Computed properties of SeSnO4 (Cmmm)

SeSnO4 was modelled from TeSiO4 (Cmmm; itself made from SiO2 by substitution) by replacing Si by Sn, then replacing Te by Se.

We optimised the atoms and lattice with plane-wave PBEsol in VASP, keeping the symmetry. For comparison we relaxed it with the machine-learned potential PET-OMAD-S.

Computing times, on virtual CPUs of a shared server
Method | k-points | One run
PBEsol (VASP) | 7×7×11 | 2 min on 1 CPU
PET-OMAD-S | n/a | under 1 s on 1 CPU
One run is the wall time to compute the 6-atom cell from scratch, at fixed geometry with those k-points, plus any analysis of its bands, orbitals and charges, which differs between methods.

A machine-learned potential finds that this structure, once disturbed, distorts and gains at least 110 meV per atom.

data_SeSnO4
_symmetry_space_group_name_H-M 'Cmmm'
_symmetry_Int_Tables_number 65
_cell_length_a 6.701
_cell_length_b 6.749
_cell_length_c 3.188
_cell_angle_alpha 90
_cell_angle_beta 90
_cell_angle_gamma 90
loop_
_atom_site_label
_atom_site_fract_x
_atom_site_fract_y
_atom_site_fract_z
O1 0.3035 0 0
O2 0 0.1919 0.5
Sn1 0 0.5 0.5
Se1 0 0 0

Sn has 6 O at 2.07 to 2.08 Å; Se has 6 O at 2.03 to 2.05 Å.

Band gap (eV): PBEsol gives 0.38
Formation energy (eV/atom): PBEsol gives −1.090
Volume per atom (Å³): PBEsol gives 12.02, PET-OMAD-S gives 11.93
Bulk modulus (GPa): PET-OMAD-S gives 173
Harmonic-mean electron mass (m_e): PBEsol gives 0.432
Harmonic-mean hole mass (m_e): PBEsol gives 0.60

In PBEsol the gap is indirect; the valence edge is mainly O p; the conduction edge is mainly Se p.

At 0 K, PET-OMAD-S finds it unstable, with imaginary vibration at the zone centre (down to 261i cm⁻¹).